Relaxed structures: LaIn3Bi2

Films of LaIn3Bi2 with (001) faces were cut to different thicknesses. Each has the bulk's composition, and bare surfaces. Indices refer to the conventional cell of the ordered crystal (C2/c). The in-plane lattice was held at the bulk's, and all atoms relaxed.

LaIn3Bi2 (C2/c), relaxed in PBEsol:
{"group": "C2/c", "cell": {"a": 6.732, "b": 10.921, "c": 9.161, "beta": 92.17}, "sites": [["Bi", "8f", 0.2076, 0.3999, 0.9301], ["In", "4e", 0, 0.3884, 0.25], ["In", "8f", 0.1773, 0.1481, 0.396], ["La", "4e", 0, 0.1369, 0.75]]}

The (001) surface of LaIn3Bi2 (C2/c), 4.6 Å film, relaxed in r2SCAN:
6
Lattice="6.4985 0.0124 0 -2.9153 5.8079 0 0 0 16.3193" pbc="T T F"
In -0.915 2.164 6.693
Bi 2.035 5.097 6.698
In 2.865 2.646 8.16
La -1.12 5.1 8.16
In 4.509 0.431 9.626
Bi 0.303 2.284 9.621

The (001) surface of LaIn3Bi2 (C2/c), 4.6 Å film, relaxed in PBEsol:
6
Lattice="6.413 0.0029 0 -2.8853 5.7273 0 0 0 16.3193" pbc="T T F"
In -0.827 2.162 6.677
Bi 1.944 5.002 6.741
In 2.913 2.549 8.16
La -1.226 5.096 8.16
In 4.46 0.334 9.642
Bi 0.287 2.309 9.578

The (001) surface of LaIn3Bi2 (C2/c), 9.2 Å film, relaxed in r2SCAN:
12
Lattice="6.4985 0.0124 0 -2.9153 5.8079 0 0 0 20.9138" pbc="T T F"
Bi 1.779 5.372 6.797
In -0.195 2.387 6.973
In 2.974 2.571 7.553
La -1.441 5.358 8.129
In 4.729 0.288 9.657
Bi 0.312 2.64 10.035
Bi 3.744 3.948 10.879
In 2.242 0.493 11.257
La 5.497 1.23 12.785
In 1.082 4.017 13.361
In 4.251 4.201 13.941
Bi 2.277 1.216 14.116

The (001) surface of LaIn3Bi2 (C2/c), 9.2 Å film, relaxed in PBEsol:
12
Lattice="6.413 0.0029 0 -2.8853 5.7273 0 0 0 20.9138" pbc="T T F"
Bi 1.609 5.465 6.812
In -0.197 2.578 7.068
In 2.97 2.663 7.599
La -1.57 5.468 8.202
In 4.652 0.351 9.664
Bi 0.383 2.786 10.118
Bi 3.61 3.7 10.796
In 2.227 0.408 11.25
La 5.564 1.018 12.712
In 1.023 3.823 13.315
In 4.19 3.908 13.846
Bi 2.384 1.021 14.101

The (001) surface of LaIn3Bi2 (C2/c), 13.8 Å film, relaxed in r2SCAN:
18
Lattice="6.4985 0.0124 0 -2.9153 5.8079 0 0 0 25.5083" pbc="T T F"
Bi 2.037 5.263 6.716
In -0.135 2.304 6.774
In 2.926 2.491 7.577
La -1.305 5.246 8.232
In 4.691 0.629 9.45
Bi 0.433 2.612 9.89
Bi 3.616 4.131 11.167
In 2.246 0.619 11.418
La 5.349 1.382 12.754
In 0.942 4.095 12.754
In -1.865 4.483 14.091
Bi 2.114 1.691 14.341
Bi 2.037 5.217 15.618
In -0.773 2.296 16.059
La -1.097 5.583 17.277
In 3.268 3.046 17.931
In 4.972 0.055 18.734
Bi 0.392 2.591 18.792

The (001) surface of LaIn3Bi2 (C2/c), 13.8 Å film, relaxed in PBEsol:
18
Lattice="6.413 0.0029 0 -2.8853 5.7273 0 0 0 25.5083" pbc="T T F"
Bi 1.819 5.318 6.803
In -0.15 2.442 6.897
In 3.039 2.565 7.716
La -1.406 5.347 8.305
In 4.65 0.385 9.632
Bi 0.358 2.676 9.932
Bi 3.64 3.812 11.05
In 2.283 0.636 11.476
La 5.5 1.216 12.754
In 0.997 3.989 12.754
In -1.844 4.348 14.032
Bi 2.345 1.709 14.459
Bi 1.881 5.15 15.576
In -0.553 2.347 15.876
La -1.298 5.523 17.203
In 3.188 2.806 17.793
In 1.862 5.709 18.611
Bi 0.18 2.656 18.706

The (001) surface of LaIn3Bi2 (C2/c), 18.4 Å film, relaxed in r2SCAN:
24
Lattice="6.4985 0.0124 0 -2.9153 5.8079 0 0 0 30.1028" pbc="T T F"
Bi 2.139 5.292 6.743
In -0.028 2.335 6.808
In 3.024 2.524 7.627
La -1.209 5.262 8.172
In 4.784 0.66 9.47
Bi 0.493 2.669 9.956
Bi 3.713 4.161 11.145
In 2.337 0.627 11.342
La 5.407 1.393 12.799
In 1.048 4.14 12.759
In -1.746 4.574 14.023
Bi 2.172 1.726 14.319
Bi 2.12 5.246 15.784
In -0.46 2.386 16.079
In 3.244 2.832 17.344
La -1.115 5.579 17.304
In 4.87 0.537 18.761
Bi 0.579 2.811 18.958
Bi 3.8 4.303 20.147
In 2.423 0.504 20.632
La 5.502 1.71 21.93
In 1.268 4.448 22.475
In -2.178 4.625 23.295
Bi 2.153 1.68 23.36

The (001) surface of LaIn3Bi2 (C2/c), 18.4 Å film, relaxed in PBEsol:
24
Lattice="6.413 0.0029 0 -2.8853 5.7273 0 0 0 30.1028" pbc="T T F"
Bi 1.613 5.412 6.823
In -0.263 2.518 6.982
In 2.924 2.615 7.665
La -1.575 5.401 8.242
In 4.536 0.302 9.697
Bi 0.282 2.691 10.026
Bi 3.511 3.637 10.831
In 2.09 0.342 11.399
La 5.364 1.218 12.769
In 1.045 3.987 12.92
In -2.002 4.239 13.99
Bi 2.209 1.486 14.269
Bi 2.017 5.378 15.834
In -0.186 2.622 16.113
In 3.181 2.877 17.183
La -1.139 5.646 17.334
In 5.021 0.795 18.704
Bi 0.715 3.227 19.272
Bi 3.944 4.173 20.076
In 2.575 0.835 20.406
La -0.612 1.46 21.861
In 1.301 4.249 22.438
In -1.924 4.343 23.121
Bi 2.612 1.452 23.279
